Relaxed structures: Sn3Pb3STe5

In Sn3Pb3STe5, every Sn atom was replaced by Cr or Pt. Each began in the structure of Sn3Pb3STe5, and the atoms and the lattice relaxed within its symmetry.

Sn3Pb3STe5 (Cm), relaxed in r2SCAN (VASP):
{"group": "Cm", "cell": {"a": 23.726, "b": 4.509, "c": 7.802, "beta": 108.52}, "sites": [["Pb", "2a", 0.0131, 0.5, 0.4813], ["Pb", "2a", 0.1689, 0, 0.8217], ["Pb", "2a", 0.3404, 0, 0.6551], ["S", "2a", 0.076, 0, 0.3771], ["Sn", "2a", 0.0122, 0, 0.0347], ["Sn", "2a", 0.1689, 0.5, 0.3284], ["Sn", "2a", 0.3411, 0.5, 0.1672], ["Te", "2a", 0.0793, 0.5, 0.9072], ["Te", "2a", 0.2415, 0, 0.2299], ["Te", "2a", 0.2478, 0.5, 0.7255], ["Te", "2a", 0.4131, 0, 0.0696], ["Te", "2a", 0.4188, 0.5, 0.5552]]}

Sn3Pb3STe5 (Cm), relaxed in PBEsol (VASP):
{"group": "Cm", "cell": {"a": 23.013, "b": 4.442, "c": 7.688, "beta": 109.48}, "sites": [["Pb", "2a", 0.0131, 0.5, 0.5492], ["Pb", "2a", 0.1631, 0, 0.5296], ["Pb", "2a", 0.3381, 0, 0.0319], ["S", "2a", 0.0854, 0, 0.7803], ["Sn", "2a", 0.0047, 0, 0.9976], ["Sn", "2a", 0.1631, 0.5, 0.9986], ["Sn", "2a", 0.3341, 0.5, 0.5052], ["Te", "2a", 0.0821, 0.5, 0.2476], ["Te", "2a", 0.2436, 0, 0.2569], ["Te", "2a", 0.2526, 0.5, 0.762], ["Te", "2a", 0.4149, 0, 0.7543], ["Te", "2a", 0.4262, 0.5, 0.2757]]}

Cr3Pb3STe5 (Cm), spin-polarized, relaxed in PBEsol (VASP):
{"group": "Cm", "cell": {"a": 20.957, "b": 4.106, "c": 7.792, "beta": 110.28}, "sites": [["Cr", "2a", 0.0103, 0, 0.9305], ["Cr", "2a", 0.164, 0.5, 0.0211], ["Cr", "2a", 0.3286, 0.5, 0.5185], ["Pb", "2a", 0.0248, 0.5, 0.5625], ["Pb", "2a", 0.1502, 0, 0.4983], ["Pb", "2a", 0.3417, 0, 0.0352], ["S", "2a", 0.1101, 0, 0.8524], ["Te", "2a", 0.0629, 0.5, 0.1686], ["Te", "2a", 0.246, 0, 0.272], ["Te", "2a", 0.2483, 0.5, 0.7462], ["Te", "2a", 0.4155, 0, 0.7505], ["Te", "2a", 0.4185, 0.5, 0.3331]]}

Pt3Pb3STe5 (Cm), relaxed in PBEsol (VASP):
{"group": "Cm", "cell": {"a": 20.295, "b": 3.898, "c": 8.783, "beta": 106.66}, "sites": [["Pb", "2a", 0.0226, 0.5, 0.3714], ["Pb", "2a", 0.1395, 0, 0.7952], ["Pb", "2a", 0.3006, 0, 0.5679], ["Pt", "2a", 0.002, 0, 0.0887], ["Pt", "2a", 0.1854, 0.5, 0.3504], ["Pt", "2a", 0.3267, 0.5, 0.1351], ["S", "2a", 0.1516, 0, 0.4789], ["Te", "2a", 0.0866, 0.5, 0.0713], ["Te", "2a", 0.2387, 0, 0.1964], ["Te", "2a", 0.2554, 0.5, 0.8401], ["Te", "2a", 0.4034, 0.5, 0.4327], ["Te", "2a", 0.4085, 0, 0.0247]]}
